Relaxed structures: In6Ga2Te3Se5

In In6Ga2Te3Se5, a fraction x of the In atoms was replaced by Al. Every composition used one cell of 16 atoms with 6 of these sites, and the atoms and the lattice relaxed.

In6Ga2Te3Se5 (Pm), relaxed in PBE+D3(BJ) (GPAW):
{"group": "Pm", "cell": {"a": 7.056, "b": 4.064, "c": 16.785, "beta": 90.02}, "sites": [["Ga", "1a", 0.0052, 0, 0.5897], ["Ga", "1b", 0.8285, 0.5, 0.9155], ["In", "1a", 0.0043, 0, 0.433], ["In", "1a", 0.3338, 0, 0.0834], ["In", "1a", 0.3392, 0, 0.9193], ["In", "1b", 0.497, 0.5, 0.5861], ["In", "1b", 0.4984, 0.5, 0.4219], ["In", "1b", 0.8302, 0.5, 0.0731], ["Se", "1a", 0.3218, 0, 0.66], ["Se", "1a", 0.6726, 0, 0.1532], ["Se", "1a", 0.6784, 0, 0.8492], ["Se", "1b", 0.1579, 0.5, 0.1542], ["Se", "1b", 0.8453, 0.5, 0.6537], ["Te", "1a", 0.3269, 0, 0.334], ["Te", "1b", 0.1527, 0.5, 0.8334], ["Te", "1b", 0.841, 0.5, 0.3404]]}

In6Ga2Te3Se5 (Pm), relaxed in LDA (SIESTA):
{"group": "Pm", "cell": {"a": 7.027, "b": 4.047, "c": 16.511, "beta": 90.0}, "sites": [["Ga", "1a", 0.0044, 0, 0.4094], ["Ga", "1b", 0.828, 0.5, 0.0855], ["In", "1a", 0.0036, 0, 0.5669], ["In", "1a", 0.3344, 0, 0.9167], ["In", "1a", 0.3402, 0, 0.0815], ["In", "1b", 0.4971, 0.5, 0.4131], ["In", "1b", 0.4985, 0.5, 0.5779], ["In", "1b", 0.8301, 0.5, 0.9273], ["Se", "1a", 0.3211, 0, 0.3386], ["Se", "1a", 0.673, 0, 0.846], ["Se", "1a", 0.6791, 0, 0.1526], ["Se", "1b", 0.1578, 0.5, 0.8453], ["Se", "1b", 0.8451, 0.5, 0.3446], ["Te", "1a", 0.3268, 0, 0.6665], ["Te", "1b", 0.1532, 0.5, 0.1676], ["Te", "1b", 0.8407, 0.5, 0.6604]]}

AlIn5Ga2Te3Se5 (Pm), relaxed in PBE+D3(BJ) (GPAW):
{"group": "Pm", "cell": {"a": 7.006, "b": 4.035, "c": 16.765, "beta": 90.26}, "sites": [["Al", "1a", 0.0143, 0, 0.4252], ["Ga", "1a", 0.0145, 0, 0.5769], ["Ga", "1b", 0.824, 0.5, 0.9161], ["In", "1a", 0.3312, 0, 0.0846], ["In", "1a", 0.3339, 0, 0.9204], ["In", "1b", 0.4922, 0.5, 0.4272], ["In", "1b", 0.5015, 0.5, 0.5903], ["In", "1b", 0.8267, 0.5, 0.0739], ["Se", "1a", 0.32, 0, 0.6601], ["Se", "1a", 0.6708, 0, 0.1555], ["Se", "1a", 0.6725, 0, 0.8492], ["Se", "1b", 0.1551, 0.5, 0.1562], ["Se", "1b", 0.8591, 0.5, 0.6459], ["Te", "1a", 0.3228, 0, 0.3354], ["Te", "1b", 0.1474, 0.5, 0.8332], ["Te", "1b", 0.8474, 0.5, 0.3501]]}

AlIn5Ga2Te3Se5 (Pm), relaxed in LDA (SIESTA):
{"group": "Pm", "cell": {"a": 6.966, "b": 4.013, "c": 16.568, "beta": 90.24}, "sites": [["Al", "1a", 0.0131, 0, 0.4263], ["Ga", "1a", 0.0135, 0, 0.5779], ["Ga", "1b", 0.8242, 0.5, 0.9157], ["In", "1a", 0.3317, 0, 0.084], ["In", "1a", 0.3344, 0, 0.92], ["In", "1b", 0.4929, 0.5, 0.427], ["In", "1b", 0.5013, 0.5, 0.5902], ["In", "1b", 0.8269, 0.5, 0.0732], ["Se", "1a", 0.3194, 0, 0.6609], ["Se", "1a", 0.6713, 0, 0.1557], ["Se", "1a", 0.6734, 0, 0.8482], ["Se", "1b", 0.1552, 0.5, 0.1564], ["Se", "1b", 0.8586, 0.5, 0.6473], ["Te", "1a", 0.3222, 0, 0.3353], ["Te", "1b", 0.1478, 0.5, 0.8324], ["Te", "1b", 0.8473, 0.5, 0.3494]]}

Al4In2Ga2Te3Se5 (Pm), relaxed in PBE+D3(BJ) (GPAW):
{"group": "Pm", "cell": {"a": 6.806, "b": 3.933, "c": 16.633, "beta": 90.2}, "sites": [["Al", "1a", 0.0127, 0, 0.4214], ["Al", "1a", 0.3454, 0, 0.909], ["Al", "1b", 0.5031, 0.5, 0.5964], ["Al", "1b", 0.834, 0.5, 0.0842], ["Ga", "1a", 0.0063, 0, 0.5738], ["Ga", "1b", 0.8242, 0.5, 0.932], ["In", "1a", 0.3242, 0, 0.0671], ["In", "1b", 0.4848, 0.5, 0.4389], ["Se", "1a", 0.3343, 0, 0.6551], ["Se", "1a", 0.6747, 0, 0.1459], ["Se", "1a", 0.6749, 0, 0.8552], ["Se", "1b", 0.1531, 0.5, 0.1502], ["Se", "1b", 0.8428, 0.5, 0.6469], ["Te", "1a", 0.3314, 0, 0.3361], ["Te", "1b", 0.1534, 0.5, 0.8393], ["Te", "1b", 0.8341, 0.5, 0.3485]]}

Al4In2Ga2Te3Se5 (Pm), relaxed in LDA (SIESTA):
{"group": "Pm", "cell": {"a": 6.772, "b": 3.914, "c": 16.477, "beta": 90.2}, "sites": [["Al", "1a", 0.0136, 0, 0.423], ["Al", "1a", 0.3435, 0, 0.9096], ["Al", "1b", 0.5036, 0.5, 0.5956], ["Al", "1b", 0.8328, 0.5, 0.0825], ["Ga", "1a", 0.0084, 0, 0.5751], ["Ga", "1b", 0.8236, 0.5, 0.9307], ["In", "1a", 0.3241, 0, 0.0679], ["In", "1b", 0.4853, 0.5, 0.4378], ["Se", "1a", 0.3351, 0, 0.6562], ["Se", "1a", 0.6738, 0, 0.8546], ["Se", "1a", 0.6746, 0, 0.146], ["Se", "1b", 0.1517, 0.5, 0.1506], ["Se", "1b", 0.8442, 0.5, 0.6475], ["Te", "1a", 0.3307, 0, 0.3356], ["Te", "1b", 0.1524, 0.5, 0.8385], ["Te", "1b", 0.8359, 0.5, 0.3488]]}

Al5InGa2Te3Se5 (Pm), relaxed in PBE+D3(BJ) (GPAW):
{"group": "Pm", "cell": {"a": 6.764, "b": 3.908, "c": 16.532, "beta": 90.02}, "sites": [["Al", "1a", 0.0012, 0, 0.5732], ["Al", "1a", 0.3491, 0, 0.0914], ["Al", "1b", 0.495, 0.5, 0.5688], ["Al", "1b", 0.4992, 0.5, 0.4147], ["Al", "1b", 0.8382, 0.5, 0.9149], ["Ga", "1a", 0.996, 0, 0.4217], ["Ga", "1b", 0.8308, 0.5, 0.068], ["In", "1a", 0.3261, 0, 0.9323], ["Se", "1a", 0.3327, 0, 0.3508], ["Se", "1a", 0.6762, 0, 0.8527], ["Se", "1a", 0.6805, 0, 0.1451], ["Se", "1b", 0.1564, 0.5, 0.8471], ["Se", "1b", 0.83, 0.5, 0.3506], ["Te", "1a", 0.3342, 0, 0.6539], ["Te", "1b", 0.1588, 0.5, 0.1629], ["Te", "1b", 0.8291, 0.5, 0.652]]}

Al5InGa2Te3Se5 (Pm), relaxed in LDA (SIESTA):
{"group": "Pm", "cell": {"a": 6.731, "b": 3.889, "c": 16.397, "beta": 90.01}, "sites": [["Al", "1a", 0.0014, 0, 0.4279], ["Al", "1a", 0.3481, 0, 0.9093], ["Al", "1b", 0.4942, 0.5, 0.4306], ["Al", "1b", 0.4986, 0.5, 0.5855], ["Al", "1b", 0.8381, 0.5, 0.0831], ["Ga", "1a", 0.997, 0, 0.5792], ["Ga", "1b", 0.831, 0.5, 0.9306], ["In", "1a", 0.327, 0, 0.0684], ["Se", "1a", 0.3321, 0, 0.6508], ["Se", "1a", 0.6774, 0, 0.1471], ["Se", "1a", 0.6801, 0, 0.8543], ["Se", "1b", 0.1559, 0.5, 0.153], ["Se", "1b", 0.8311, 0.5, 0.6501], ["Te", "1a", 0.3329, 0, 0.3453], ["Te", "1b", 0.1588, 0.5, 0.8365], ["Te", "1b", 0.8297, 0.5, 0.3483]]}

Al6Ga2Te3Se5 (Pm), relaxed in PBE+D3(BJ) (GPAW):
{"group": "Pm", "cell": {"a": 6.699, "b": 3.874, "c": 16.483, "beta": 90.03}, "sites": [["Al", "1a", 0.0017, 0, 0.573], ["Al", "1a", 0.3342, 0, 0.925], ["Al", "1a", 0.3464, 0, 0.0794], ["Al", "1b", 0.4971, 0.5, 0.5691], ["Al", "1b", 0.5006, 0.5, 0.4145], ["Al", "1b", 0.8319, 0.5, 0.921], ["Ga", "1a", 0.9971, 0, 0.4212], ["Ga", "1b", 0.8256, 0.5, 0.0728], ["Se", "1a", 0.3334, 0, 0.3496], ["Se", "1a", 0.6665, 0, 0.8547], ["Se", "1a", 0.6695, 0, 0.1465], ["Se", "1b", 0.1666, 0.5, 0.8569], ["Se", "1b", 0.8319, 0.5, 0.349], ["Te", "1a", 0.335, 0, 0.6552], ["Te", "1b", 0.1646, 0.5, 0.1582], ["Te", "1b", 0.8312, 0.5, 0.6539]]}

Al6Ga2Te3Se5 (Pm), relaxed in LDA (SIESTA):
{"group": "Pm", "cell": {"a": 6.668, "b": 3.855, "c": 16.373, "beta": 90.02}, "sites": [["Al", "1a", 0.0033, 0, 0.4282], ["Al", "1a", 0.333, 0, 0.0751], ["Al", "1a", 0.3446, 0, 0.9201], ["Al", "1b", 0.4968, 0.5, 0.4306], ["Al", "1b", 0.5009, 0.5, 0.5858], ["Al", "1b", 0.8312, 0.5, 0.0776], ["Ga", "1a", 0.9995, 0, 0.5796], ["Ga", "1b", 0.8253, 0.5, 0.9263], ["Se", "1a", 0.334, 0, 0.652], ["Se", "1a", 0.6664, 0, 0.1451], ["Se", "1a", 0.6692, 0, 0.853], ["Se", "1b", 0.165, 0.5, 0.1435], ["Se", "1b", 0.834, 0.5, 0.6513], ["Te", "1a", 0.3347, 0, 0.3442], ["Te", "1b", 0.1629, 0.5, 0.8407], ["Te", "1b", 0.8323, 0.5, 0.3469]]}
